Crystal record: Zr2Sc4FeAs2 (Amm2)

This crystal was built from Zr6FeAs2 (P-62m) by replacing 66.7% of the Zr by Hf in an ordered pattern, then replacing Hf by Sc.

Our DFT code relaxed the cell in r2SCAN, with our DFT code's soft PAW datasets, plane waves to 500 eV, Gaussian smearing of 0.1 eV. That geometry also served for the hybrid HSE06 (our DFT code). A copy was also relaxed with PBEsol (our DFT code) and the machine-learned potential SevenNet-0.

Computing times, on virtual CPUs of a shared AMD EPYC server
Method | k-points | One run
r2SCAN (our DFT code) | 5×5×9 | 1.9 min on 1 CPU
r2SCAN (GPAW) | 5×5×9 | not given
PBEsol (our DFT code) | 5×5×9 | 72 s on 1 CPU
r2SCAN (our DFT code, second run) | 5×5×9 | 54 s on 1 CPU
HSE06 (our DFT code) | 5×5×9 | 1.7 min on 6 CPUs
SevenNet-0 | n/a | under 1 s on 1 CPU
PBEsol+DMFT (w2dynamics) | 10×6×6 | not given
One run is the wall time to compute the 9-atom cell from scratch, at fixed geometry with those k-points, plus any analysis of its bands, orbitals and charges, which differs between methods. DMFT's k-points and times are for primitive cells, which can have fewer atoms, and one run covers its bands and all the iterations of its loop.

The properties listed below are for a state with no moment on Fe. HSE06 tends to make a metal's bands too wide and its moments too large, so a GGA is often nearer to measurement. The density of states is a broadened average over interpolated bands, and can be 20% or more from the value at the Fermi level itself.

The crystal is orthorhombic (Amm2). Its primitive cell in fractional coordinates:
a, b, c = 7.48, 7.369, 3.728 Å; α, β, γ = 90°, 90°, 120.5°
Fe 0.99 0 0
As 0.3361 0.6674 0.5
As 0.6687 0.3326 0.5
Sc 0.407 0 0
Sc 0.5967 0.5937 0
Sc 0.0029 0.4063 0
Sc 0.7519 0 0.5
Zr 0.2423 0.2378 0.5
Zr 0.0045 0.7622 0.5

Property | Method and value
Formation energy (eV/atom) | r2SCAN gives −0.710, PBEsol gives −0.734, SevenNet-0 gives −0.753
Volume per atom (Å³) | r2SCAN gives 19.67, PBEsol gives 18.96, SevenNet-0 gives 19.41
Bulk modulus (GPa) | SevenNet-0 gives 96
Density of states at E_F (states/eV per atom) | r2SCAN gives 1.21, HSE06 gives 0.86, PBEsol gives 1.27

It has no band gap in r2SCAN, and the states at the Fermi level are mainly Sc d and Zr d. It has none in HSE06 either. Dynamical mean-field theory (PBEsol+DMFT in w2dynamics; U = 6.6 eV and J = 0.82 eV on Fe d; a static U of 2 eV on As p) describes the paramagnet at 600 K. Such results depend on U and J, and some true Mott insulators stay metals. The paramagnet is a Fermi liquid. It has a mass enhancement of 1.1 and no large unscreened d moment.

At 0 K, SevenNet-0 finds no imaginary vibration in a supercell of 18 atoms.